Relaxed structures: Li4CoCuIn2

In Li4CoCuIn2, every Cu atom was replaced by Fe, Zn or Au. Each began in the structure of Li4CoCuIn2, and the atoms and the lattice relaxed within its symmetry.

Li4CoAuIn2 (R3m), held on the lattice of Li4CoCuIn2, relaxed in PBEsol:
{"group": "R3m", "cell": {"a": 4.345, "c": 21.505}, "sites": [["Au", "3a", 0, 0, 0.4978], ["Co", "3a", 0, 0, 0.0013], ["In", "3a", 0, 0, 0.3678], ["In", "3a", 0, 0, 0.8837], ["Li", "3a", 0, 0, 0.1225], ["Li", "3a", 0, 0, 0.2479], ["Li", "3a", 0, 0, 0.6271], ["Li", "3a", 0, 0, 0.752]]}
